Relaxed structures: La8Pt4Pd12Al15Ni

A second Ni atom was put on Al sites at different distances from the first, in Ni-doped La2PtPd3Al4. All runs used one cell of 40 atoms, in which the atoms and the lattice relaxed.

La8Pt4Pd12Al15Ni (I-4m2), relaxed in r2SCAN:
{"group": "I-4m2", "cell": {"a": 8.743, "c": 20.453}, "sites": [["Al", "2b", 0, 0, 0.5], ["Al", "4f", 0, 0.5, 0.0006], ["Al", "8g", 0.2487, 0.2487, 0], ["Al", "8i", 0, 0.2491, 0.1898], ["Al", "8i", 0, 0.2517, 0.6884], ["La", "8i", 0, 0.2446, 0.8762], ["La", "8i", 0, 0.25, 0.3736], ["Ni", "2a", 0, 0, 0], ["Pd", "2c", 0, 0.5, 0.25], ["Pd", "2d", 0, 0.5, 0.75], ["Pd", "4e", 0, 0, 0.2503], ["Pd", "8i", 0, 0.2507, 0.0654], ["Pd", "8i", 0, 0.2512, 0.5642], ["Pt", "8h", 0.2494, 0.2506, 0.75]]}

La8Pt4Pd12Al15Ni (I-4m2), relaxed in PBEsol:
{"group": "I-4m2", "cell": {"a": 8.657, "c": 20.359}, "sites": [["Al", "2b", 0, 0, 0.5], ["Al", "4f", 0, 0.5, 0.0012], ["Al", "8g", 0.2474, 0.2474, 0], ["Al", "8i", 0, 0.2493, 0.1889], ["Al", "8i", 0, 0.2518, 0.687], ["La", "8i", 0, 0.2444, 0.8759], ["La", "8i", 0, 0.2502, 0.3733], ["Ni", "2a", 0, 0, 0], ["Pd", "2c", 0, 0.5, 0.25], ["Pd", "2d", 0, 0.5, 0.75], ["Pd", "4e", 0, 0, 0.2506], ["Pd", "8i", 0, 0.25, 0.0659], ["Pd", "8i", 0, 0.2514, 0.5638], ["Pt", "8h", 0.249, 0.251, 0.75]]}

La4Pt2Pd6Al7Ni (C2), close pair, relaxed in r2SCAN:
{"group": "C2", "cell": {"a": 12.4, "b": 12.255, "c": 11.913, "beta": 120.98}, "sites": [["Al", "2b", 0, 0.0001, 0.5], ["Al", "2b", 0, 0.7494, 0.5], ["Al", "4c", 0.0634, 0.1269, 0.876], ["Al", "4c", 0.0635, 0.6233, 0.8767], ["Al", "4c", 0.1831, 0.875, 0.1166], ["Al", "4c", 0.185, 0.3749, 0.1247], ["Al", "4c", 0.2489, 0.0003, 0.4985], ["Al", "4c", 0.2494, 0.7497, 0.4984], ["La", "4c", 0.0026, 0.875, 0.754], ["La", "4c", 0.0027, 0.3753, 0.7388], ["La", "4c", 0.2467, 0.6218, 0.7473], ["La", "4c", 0.2469, 0.1279, 0.7477], ["Ni", "2b", 0, 0.2622, 0.5], ["Ni", "2b", 0, 0.4884, 0.5], ["Pd", "2a", 0, 0.0028, 0], ["Pd", "2a", 0, 0.4992, 0], ["Pd", "4c", 0.0607, 0.1266, 0.3736], ["Pd", "4c", 0.061, 0.6235, 0.3733], ["Pd", "4c", 0.1897, 0.8747, 0.627], ["Pd", "4c", 0.198, 0.3751, 0.6358], ["Pd", "4c", 0.2494, 0.2494, 0.0011], ["Pt", "2a", 0, 0.2503, 0], ["Pt", "2a", 0, 0.748, 0], ["Pt", "4c", 0.2498, 0.0006, 0.9982]]}

La4Pt2Pd6Al7Ni (C2), close pair, relaxed in PBEsol:
{"group": "C2", "cell": {"a": 12.18, "b": 12.211, "c": 11.825, "beta": 120.58}, "sites": [["Al", "2b", 0, 0.7502, 0.5], ["Al", "2b", 0, 0.9995, 0.5], ["Al", "4c", 0.0616, 0.1271, 0.8726], ["Al", "4c", 0.0619, 0.623, 0.8733], ["Al", "4c", 0.1829, 0.875, 0.1168], ["Al", "4c", 0.1861, 0.3749, 0.1275], ["Al", "4c", 0.2497, 0.2494, 0.5025], ["Al", "4c", 0.2499, 0.0006, 0.4975], ["La", "4c", 0.0027, 0.875, 0.7548], ["La", "4c", 0.0033, 0.3753, 0.7389], ["La", "4c", 0.2467, 0.6216, 0.7472], ["La", "4c", 0.2471, 0.128, 0.7476], ["Ni", "2b", 0, 0.2646, 0.5], ["Ni", "2b", 0, 0.4858, 0.5], ["Pd", "2a", 0, 0.0041, 0], ["Pd", "2a", 0, 0.4992, 0], ["Pd", "4c", 0.0598, 0.1269, 0.3742], ["Pd", "4c", 0.06, 0.6232, 0.3738], ["Pd", "4c", 0.1904, 0.8748, 0.6264], ["Pd", "4c", 0.1994, 0.3751, 0.6386], ["Pd", "4c", 0.2497, 0.2488, 0.002], ["Pt", "2a", 0, 0.2503, 0], ["Pt", "2a", 0, 0.7467, 0], ["Pt", "4c", 0.2495, 0.001, 0.9971]]}

La4Pt2Pd6Al7Ni (Amm2), middle pair, relaxed in r2SCAN:
{"group": "Amm2", "cell": {"a": 4.339, "b": 8.715, "c": 20.533}, "sites": [["Al", "2a", 0, 0, 0.249], ["Al", "2b", 0.5, 0, 0.4372], ["Al", "2b", 0.5, 0, 0.9409], ["Al", "4d", 0, 0.2472, 0.5609], ["Al", "4e", 0.5, 0.2446, 0.7504], ["La", "2b", 0.5, 0, 0.1233], ["La", "2b", 0.5, 0, 0.6292], ["La", "4d", 0, 0.2429, 0.8737], ["Ni", "2a", 0, 0, 0.7502], ["Pd", "2a", 0, 0, 0.0011], ["Pd", "2a", 0, 0, 0.4995], ["Pd", "2b", 0.5, 0, 0.3129], ["Pd", "2b", 0.5, 0, 0.818], ["Pd", "4d", 0, 0.249, 0.1848], ["Pt", "4e", 0.5, 0.2483, 0.4997]]}

La4Pt2Pd6Al7Ni (Amm2), middle pair, relaxed in PBEsol:
{"group": "Amm2", "cell": {"a": 4.292, "b": 8.618, "c": 20.484}, "sites": [["Al", "2a", 0, 0, 0.2484], ["Al", "2b", 0.5, 0, 0.4354], ["Al", "2b", 0.5, 0, 0.9404], ["Al", "4d", 0, 0.2473, 0.5621], ["Al", "4e", 0.5, 0.242, 0.7504], ["La", "2b", 0.5, 0, 0.1234], ["La", "2b", 0.5, 0, 0.6286], ["La", "4d", 0, 0.2427, 0.8738], ["Ni", "2a", 0, 0, 0.751], ["Pd", "2a", 0, 0, 0.0014], ["Pd", "2a", 0, 0, 0.4991], ["Pd", "2b", 0.5, 0, 0.3123], ["Pd", "2b", 0.5, 0, 0.8191], ["Pd", "4d", 0, 0.2498, 0.6846], ["Pt", "4e", 0.5, 0.2475, 0.4997]]}

La4Pt2Pd6Al7Ni (P-42m), far pair, relaxed in r2SCAN:
{"group": "P-42m", "cell": {"a": 6.183, "c": 10.158}, "sites": [["Al", "1b", 0.5, 0.5, 0.5], ["Al", "2f", 0, 0.5, 0.5], ["Al", "4n", 0.2505, 0.2505, 0.8781], ["La", "4n", 0.2457, 0.2457, 0.252], ["Ni", "1c", 0, 0, 0.5], ["Pd", "1a", 0, 0, 0], ["Pd", "1d", 0.5, 0.5, 0], ["Pd", "4n", 0.2517, 0.2517, 0.6284], ["Pt", "2e", 0, 0.5, 0]]}

La4Pt2Pd6Al7Ni (P-42m), far pair, relaxed in PBEsol:
{"group": "P-42m", "cell": {"a": 6.12, "c": 10.116}, "sites": [["Al", "1b", 0.5, 0.5, 0.5], ["Al", "2f", 0, 0.5, 0.5], ["Al", "4n", 0.2509, 0.2509, 0.8759], ["La", "4n", 0.2457, 0.2457, 0.2519], ["Ni", "1c", 0, 0, 0.5], ["Pd", "1a", 0, 0, 0], ["Pd", "1d", 0.5, 0.5, 0], ["Pd", "4n", 0.2511, 0.2511, 0.6287], ["Pt", "2e", 0, 0.5, 0]]}
